Computed properties of AgScOSe (Pmm2)

This crystal was modelled from AgAlOSe (P2; itself made from CuO by substitution) by replacing Al by Sc.

How was it computed?
Structure relaxed by PBE+D3(BJ) in the program VASP.

Computing times, on virtual CPUs of a shared server
Method | k-points | One run
PBE+D3(BJ) (VASP) | 7×6×13 | 4.8 min on 1 CPU
One run is the wall time to compute the 4-atom cell from scratch, at fixed geometry with those k-points, plus any analysis of its bands, orbitals and charges, which differs between methods.

A machine-learned potential finds that this structure, once disturbed, distorts and gains at least 385 meV per atom. The density of states is a broadened average over interpolated bands, and can be 20% or more from the value at the Fermi level itself. The Fermi velocity is from interpolated bands, which at times puts it 10 to 20% too low.

Where are the atoms?
{"space_group": "Pmm2 (No. 25)", "abc_angstrom": [3.177, 4.913, 6.646], "angles": [90, 90, 90], "sites": [["O", "1d", 0.5, 0.5, 0.8591], ["Sc", "1b", 0, 0.5, 0.0145], ["Se", "1d", 0.5, 0.5, 0.367], ["Ag", "1c", 0.5, 0, 0.2594]]}

What does the calculation predict?
Property | PBE+D3(BJ)
Formation energy (eV/atom) | −1.173
Volume per atom (Å³) | 25.93
Density of states at E_F (states/eV per atom) | 0.23
Mean Fermi velocity (10⁵ m/s) | 6.7

It has no band gap in PBE+D3(BJ), and the states at the Fermi level are mainly Se p and Sc d.